Relaxed structures: In4PbGe3Te4

In In4PbGe3Te4, every Ge atom was replaced by Ti, Sn or Hf. Each began in the structure of In4PbGe3Te4, and the atoms and the lattice relaxed within its symmetry.

In4Sn3PbTe4 (Pm), relaxed in rVV10:
{"group": "Pm", "cell": {"a": 7.929, "b": 4.577, "c": 12.879, "beta": 101.8}, "sites": [["In", "1a", 0.2584, 0, 0.7759], ["In", "1a", 0.7431, 0, 0.2303], ["In", "1b", 0.2446, 0.5, 0.2282], ["In", "1b", 0.7546, 0.5, 0.7674], ["Pb", "1a", 0.1815, 0, 0.5442], ["Sn", "1a", 0.8156, 0, 0.4572], ["Sn", "1b", 0.3219, 0.5, 0.4549], ["Sn", "1b", 0.6795, 0.5, 0.5401], ["Te", "1a", 0.3764, 0, 0.1247], ["Te", "1a", 0.6279, 0, 0.8738], ["Te", "1b", 0.1203, 0.5, 0.8758], ["Te", "1b", 0.8761, 0.5, 0.1274]]}

In4Hf3PbTe4 (Pm), relaxed in rVV10:
{"group": "Pm", "cell": {"a": 7.701, "b": 3.305, "c": 14.168, "beta": 92.98}, "sites": [["Hf", "1a", 0.2151, 0, 0.3942], ["Hf", "1b", 0.246, 0.5, 0.5746], ["Hf", "1b", 0.8994, 0.5, 0.4592], ["In", "1a", 0.3639, 0, 0.7548], ["In", "1a", 0.6491, 0, 0.3265], ["In", "1b", 0.9373, 0.5, 0.695], ["In", "1b", 0.974, 0.5, 0.2501], ["Pb", "1a", 0.5875, 0, 0.545], ["Te", "1a", 0.3502, 0, 0.1982], ["Te", "1a", 0.7286, 0, 0.8279], ["Te", "1b", 0.2024, 0.5, 0.9132], ["Te", "1b", 0.8465, 0.5, 0.0612]]}

In4Sn3PbTe4 (Pm), held on the lattice of In4PbGe3Te4, relaxed in r2SCAN+D3(BJ):
{"group": "Pm", "cell": {"a": 7.444, "b": 4.293, "c": 12.572, "beta": 101.36}, "sites": [["In", "1a", 0.2589, 0, 0.7746], ["In", "1a", 0.7437, 0, 0.2322], ["In", "1b", 0.2441, 0.5, 0.2292], ["In", "1b", 0.7537, 0.5, 0.7656], ["Pb", "1a", 0.1839, 0, 0.5487], ["Sn", "1a", 0.8162, 0, 0.4543], ["Sn", "1b", 0.3195, 0.5, 0.4511], ["Sn", "1b", 0.6798, 0.5, 0.5432], ["Te", "1a", 0.3752, 0, 0.1203], ["Te", "1a", 0.6302, 0, 0.8785], ["Te", "1b", 0.1212, 0.5, 0.8797], ["Te", "1b", 0.8736, 0.5, 0.1227]]}

In4Sn3PbTe4 (Pm), held on the lattice of In4PbGe3Te4, relaxed in rVV10:
{"group": "Pm", "cell": {"a": 7.619, "b": 4.398, "c": 12.593, "beta": 101.51}, "sites": [["In", "1a", 0.2616, 0, 0.781], ["In", "1a", 0.7431, 0, 0.2284], ["In", "1b", 0.2422, 0.5, 0.2239], ["In", "1b", 0.7541, 0.5, 0.7686], ["Pb", "1a", 0.1853, 0, 0.5505], ["Sn", "1a", 0.8169, 0, 0.4544], ["Sn", "1b", 0.3176, 0.5, 0.4495], ["Sn", "1b", 0.6783, 0.5, 0.5422], ["Te", "1a", 0.3749, 0, 0.1154], ["Te", "1a", 0.6335, 0, 0.8835], ["Te", "1b", 0.1209, 0.5, 0.8848], ["Te", "1b", 0.8717, 0.5, 0.1177]]}
